Relaxed structures: Co2ZrSi2

In Co2ZrSi2, one Si atom in 10 was replaced by Al, Ga or Sb. All runs used one cell of 25 atoms, in which the atoms and the lattice relaxed.

Al substituting for Si in Co2ZrSi2 (I4/mmm), 1 in 10, relaxed in PBEsol (VASP):
{"group": "I4", "cell": {"a": 8.319, "c": 9.599}, "sites": [["Al", "2a", 0, 0, 0.2235], ["Co", "4b", 0, 0.5, 0.3494], ["Co", "8c", 0.099, 0.2003, 0.8479], ["Co", "8c", 0.1019, 0.2038, 0.355], ["Si", "2a", 0, 0, 0.974], ["Si", "8c", 0.101, 0.6986, 0.4773], ["Si", "8c", 0.1017, 0.6992, 0.7222], ["Zr", "2a", 0, 0, 0.5991], ["Zr", "8c", 0.1008, 0.6972, 0.0987]]}

Ga substituting for Si in Co2ZrSi2 (I4/mmm), 1 in 10, relaxed in PBEsol (VASP):
{"group": "I4", "cell": {"a": 8.312, "c": 9.605}, "sites": [["Co", "4b", 0, 0.5, 0.3502], ["Co", "8c", 0.0994, 0.2009, 0.8481], ["Co", "8c", 0.1011, 0.2025, 0.355], ["Ga", "2a", 0, 0, 0.2164], ["Si", "2a", 0, 0, 0.9715], ["Si", "8c", 0.101, 0.699, 0.4781], ["Si", "8c", 0.102, 0.6988, 0.7227], ["Zr", "2a", 0, 0, 0.601], ["Zr", "8c", 0.101, 0.6968, 0.0987]]}

Sb substituting for Si in Co2ZrSi2 (I4/mmm), 1 in 10, relaxed in PBEsol (VASP):
{"group": "I4", "cell": {"a": 8.351, "c": 9.725}, "sites": [["Co", "4b", 0, 0.5, 0.3509], ["Co", "8c", 0.1009, 0.2029, 0.8456], ["Co", "8c", 0.1028, 0.2074, 0.3612], ["Sb", "2a", 0, 0, 0.2155], ["Si", "2a", 0, 0, 0.9573], ["Si", "8c", 0.1015, 0.6979, 0.7225], ["Si", "8c", 0.1028, 0.6969, 0.4803], ["Zr", "2a", 0, 0, 0.6027], ["Zr", "8c", 0.1023, 0.6926, 0.0961]]}
